Tetragonal Rb2VSeCl5 from first principles

Rb2VSeCl5 was derived from Rb2NbSeCl5 (I4mm) by replacing Nb by V.

How was it computed?
HSE06: hybrid DFT (VASP), gave the structure
r2SCAN: meta-GGA DFT (VASP), relaxed for itself
PBEsol+U: plane-wave DFT (Quantum ESPRESSO; U = 2.25 eV on V 3d with ortho-atomic projectors), at the HSE06 geometry

Computing times, on virtual CPUs of a shared AMD EPYC server
Method | k-points | One run
HSE06 (VASP) | 2×2×2 | not given
r2SCAN (VASP) | 5×5×5 | not given
PBEsol+U (Quantum ESPRESSO) | 5×5×5 | 4.4 min on 2 CPUs
r2SCANh (VASP) | 3×3×3 | not given
One run is the wall time to compute the 9-atom cell from scratch, at fixed geometry with those k-points, plus any analysis of its bands, orbitals and charges, which differs between methods. Semilocal runs correct the energies, forces and stresses of HSE06 (VASP) for a coarse k-mesh, and a single run's time leaves them out.

Optical values are for the mean permittivity over polarisations, from direct transitions, broadened by 0.1 eV or more, and lack excitons, local fields and phonons. They have a k-mesh of their own (8×8×8), which can leave them a few per cent off. For HSE06 they come from its own bands, often on a coarser mesh. The onset of absorption is not the band gap. In tests on known crystals, it was typically 23% too low in PBEsol and 8% too low in r2SCAN, but 9% too high with the hybrid HSE06. In tests on transparent crystals, the index at 589 nm was typically 11% too high in PBEsol and 6% too high in r2SCAN, and 3 or 4% off with the hybrid HSE06. The HSE06 k-mesh is coarse, which can put its gap about 0.05 eV off.

Where are the atoms?
data_Rb2VSeCl5
_symmetry_space_group_name_H-M 'I4mm'
_symmetry_Int_Tables_number 107
_cell_length_a 7.273
_cell_length_b 7.273
_cell_length_c 9.847
_cell_angle_alpha 90
_cell_angle_beta 90
_cell_angle_gamma 90
loop_
_atom_site_label
_atom_site_fract_x
_atom_site_fract_y
_atom_site_fract_z
Cl1 0 0 0.4791
Cl2 0.2247 0.2247 0.2506
Se1 0 0 0.0079
Rb1 0 0.5 0.0028
V1 0 0 0.2274

What is known of its stability?
At 0 K, the machine-learned potential PET-MAD-S 1.6 finds no imaginary vibration in a supercell of 72 atoms.

What does the calculation predict?
Property | HSE06 | r2SCAN | PBEsol+U
Band gap (eV) | 2.01 | 0.82 | 0.98
Formation energy (eV/atom) | −1.459 | −1.614 | n/a
Volume per atom (Å³) | 28.93 | 27.54 | n/a
Onset of strong absorption (10 per μm), in eV | 2.51 | 1.68 | n/a
Reflectance at 589 nm (%) | 16.6 | 25.5 | n/a
Refractive index at 589 nm | 2.38 | 2.36 | n/a

In HSE06 the gap is indirect; the valence edge is mainly Cl p and Se p; the conduction edge is mainly V d. PBEsol in the program VASP disagrees on the reflectance at 589 nm, giving 34.0%. PBEsol+DMFT in the program w2dynamics has no result, as its self-consistent loop didn't settle.